Computed properties of YNi4Ga (Cmmm)

This crystal was modelled from YNi4Al (Cmmm; itself a constructed crystal) by replacing Al by Ga.

The geometry is from r2SCAN (500 eV cutoff) under symmetry constraints. Values from the hybrid HSE06 follow a separate relaxation.

Computing times, on virtual CPUs of a shared AMD EPYC server
Method | k-points | One run
r2SCAN | 9×9×9 | 63 s on 1 CPU
r2SCAN+rVV10 | 9×9×9 | 45 s on 1 CPU
HSE06 | 7×7×7 | 44 s on 4 CPUs
One run is the wall time to compute the 6-atom cell from scratch, at fixed geometry with those k-points, plus any analysis of its bands, orbitals and charges, which differs between methods.

The properties listed below are for a state with no moment on Ni. The plasma energy is the unscreened one, from the bands' slopes on the Fermi surface, which was sampled on a fine grid of its own, and not on the k-mesh. It is not the plasmon's energy, which is shifted by transitions between bands. Among metals that have been measured, Drude fits to optical data mostly come within 10% of such values for simple and noble metals. They are up to about 40% lower for transition metals and their compounds, and lower still for strongly correlated ones. The mean over directions is a root mean square. The resistivity is only the part that phonons cause in a perfect, ordered crystal, by the Boltzmann equation with harmonic phonons and no thermal expansion. In tests, half of 74 compounds measured 1.1 to 2 times r2SCAN's value, or 1.2 to 2.1 times PBEsol's, in part from their defects. A quarter measured more, carbides often several times as much, and a few about a third less than was computed. The mean over directions is the inverse of the mean conductivity, and is near a polycrystal's value. HSE06 tends to make a metal's bands too wide and its moments too large, so a GGA is often nearer to measurement.

The crystal is orthorhombic (Cmmm). Its primitive cell in extended XYZ format, in Å:
6
Lattice="2.4766 -4.1996 0 2.4766 4.1996 0 0 0 3.9739" pbc="T T T"
Ga 2.477 0 1.987
Ni 1.238 2.1 1.987
Ni 1.238 -2.1 1.987
Ni 2.477 -1.424 0
Ni 2.477 1.424 0
Y 0 0 0

At 0 K, r2SCAN finds no imaginary vibration in a supercell of 162 atoms.

Method | Formation energy (eV/atom) | Volume per atom (Å³) | Resistivity from phonons at 300 K (mean over directions), in μΩ cm | Drude plasma energy (mean over directions), in eV
r2SCAN | −0.472 | 13.78 | 13.4 | 3.91
HSE06 | −0.459 | 13.85 | n/a | n/a

It has no band gap in r2SCAN, and the states at the Fermi level are mainly Ni d. It has none in HSE06 either.

A sample of this composition has been made, with a cell that fits P6/mmm (quoted by Drasner et al., 2008).